Relaxed structures: NbSe2

A uniaxial stress strained a sheet of NbSe2 along a shortest lattice vector. Positive strain is tensile. The atoms and the rest of the lattice relaxed, so that the only stress is the imposed one.

A sheet of NbSe2, +1% uniaxial strain along a shortest lattice vector, relaxed in PBE (VASP):
3
Lattice="3.5145 0 0 -1.7573 3.01 0 0 0 16.3731" pbc="T T F"
Se 1.757 0.996 6.521
Nb 0 0 8.187
Se 0 2.014 9.853

A sheet of NbSe2, +2% uniaxial strain along a shortest lattice vector, relaxed in PBE (VASP):
3
Lattice="3.5493 0 0 -1.7747 3.0046 0 0 0 16.3731" pbc="T T F"
Se 1.775 0.986 6.527
Nb 0 0 8.187
Se 0 2.019 9.846

A sheet of NbSe2, +3% uniaxial strain along a shortest lattice vector, relaxed in PBE (VASP):
3
Lattice="3.5841 0 0 -1.7921 2.9991 0 0 0 16.3731" pbc="T T F"
Se 1.792 0.976 6.534
Nb 0 0 8.187
Se 0 2.023 9.839

A sheet of NbSe2, +3% uniaxial strain along a shortest lattice vector, other dimensions held, relaxed in PBE (VASP):
3
Lattice="3.5841 0 0 -1.7921 3.0135 0 0 0 16.3731" pbc="T T F"
Se 1.792 0.984 6.538
Nb 0 0 8.187
Se 0 2.029 9.836
